Computed properties of Pu2RuOsB8 (Amm2)

Pu2RuOsB8 was derived from PuOsB4 (Cmmm) by replacing 50% of the Os by Ru in an ordered pattern.

The geometry is from PBEsol (our DFT code, 420 eV cutoff) under symmetry constraints. Single-point runs followed with the hybrid HSE06 (our DFT code).

Computing times, on virtual CPUs of a shared AMD EPYC server
Method | k-points | One run
PBEsol (our DFT code) | 6×6×10 | 5 min on 1 CPU
r2SCAN (VASP) | 6×6×10 | not given
HSE06 (our DFT code) | 6×6×10 | 5.7 min on 16 CPUs
HISS (our DFT code) | 6×6×10 | 6.5 min on 16 CPUs
One run is the wall time to compute the 12-atom cell from scratch, at fixed geometry with those k-points, plus any analysis of its bands, orbitals and charges, which differs between methods.

In compounds of U, Np and Pu the orbital moment opposes the spin and is usually the larger, so a spin moment doesn't compare with a measured moment. Several 5f metals to which DFT gives moments, such as δ-Pu and UAl2, really have no magnetic order. Spin-orbit coupling is strong in a 5f shell, and a method leaves it out unless its name or settings say otherwise. Spin-orbit coupling splits 5f bands by about 1 eV, so the gaps, masses and densities of states of a method without it are rough. Energies that count from Pu use its fcc form with parallel spins, and not the stable α phase. PBEsol: Without a Hubbard U, the 5f levels lie too near the Fermi level, and PBEsol's volumes for magnetic 5f compounds are typically 4 to 5% below the measured ones. HSE06: A partly filled 5f shell can settle in one of several states, which need not be the lowest, nor the same in every cell. HSE06 tends to make a metal's bands too wide and its moments too large, so a GGA is often nearer to measurement. The density of states is a broadened average over interpolated bands, and can be 20% or more from the value at the Fermi level itself. Bulk Pu2RuOsB8 was computed with parallel spins. At its relaxed geometry under PBEsol, the lower of two antiparallel starts ends about 55 meV per magnetic atom lower, so the moment, gap and stability given are not the ground state's. The k-mesh alone can make changes of about 3% in the density of states, so its trend here is hardly resolved.

data_Pu2RuOsB8
_symmetry_space_group_name_H-M 'Amm2'
_symmetry_Int_Tables_number 38
_cell_length_a 3.48
_cell_length_b 9.378
_cell_length_c 7.322
_cell_angle_alpha 90
_cell_angle_beta 90
_cell_angle_gamma 90
loop_
_atom_site_label
_atom_site_fract_x
_atom_site_fract_y
_atom_site_fract_z
B1 0.5 0.1582 0.2229
B2 0.5 0.3414 0.2773
B3 0.5 0 0.3766
B4 0.5 0 0.6227
B5 0.5 0.4074 0.4999
Ru1 0 0 0.1829
Os1 0 0 0.8173
Pu1 0 0.3001 0.0002

Formation energy (eV/atom): PBEsol gives −0.604
Spin moment per atom (μB): PBEsol gives 0.75, HSE06 gives 0.84
Volume per atom (Å³): PBEsol gives 9.96
Density of states within 0.4 eV of E_F (states/eV per atom): PBEsol gives 0.86, HSE06 gives 0.12

It has no band gap in PBEsol, and the states at the Fermi level are mainly Pu f. It has none in HSE06 or HISS either. r2SCAN-L in the program VASP has no result, as it failed a test of convergence.

At 0 K, the machine-learned potential PET-OMat-S finds no imaginary vibration in a supercell of 24 atoms.